NaLiC2 (C2)

The starting structure is that of LiC (Immm), with 1/2 of the Li replaced by Na in one ordered arrangement.

GPAW relaxed the cell in PBE, with GPAW's PBE PAW data sets, plane waves to 500 eV, Gaussian smearing of 0.1 eV. A copy was also relaxed with the machine-learned potential PET-OMAD-S.

Computing times, on virtual CPUs of a shared server
Method | k-points | One run
PBE (GPAW) | 6×6×3 | 2.7 min on 2 CPUs
PET-OMAD-S | n/a | under 1 s on 1 CPU
One run is the wall time to compute the 12-atom cell from scratch, at fixed geometry with those k-points, plus any analysis of its bands, orbitals and charges, which differs between methods.

The formation energy's elemental references include diamond-cubic C.

Property | Method and value
Band gap (eV) | PBE gives 3.46
Formation energy (eV/atom) | PBE gives 0.081, PET-OMAD-S gives 0.212
Volume per atom (Å³) | PBE gives 15.74, PET-OMAD-S gives 15.05
Harmonic-mean electron mass (m_e) | PBE gives 0.918

In PBE the gap is nearly direct; the valence edge is mainly C p; the conduction edge is mainly C p.

At 0 K, PET-OMAD-S finds it unstable against strain. In PBE it is unstable against its elements.

The crystal is monoclinic (C2). Its primitive cell in POSCAR format:
NaLiC2
1.0
3.2578 -3.0873 -0.2328
3.2578 3.0873 -0.2328
-1.1658 0 9.4709
Li C Na
3 6 3
Direct
0.2026 0.4272 0.7045
0.5728 0.7974 0.2955
0.4153 0.5847 0
0.7994 0.3561 0.5506
0.2833 0.8793 0.8098
0.1207 0.7167 0.1902
0.6439 0.2006 0.4494
0.3584 0.1341 0.8737
0.8659 0.6416 0.1263
0.7266 0.8844 0.659
0.1156 0.2734 0.341
0.8955 0.1045 0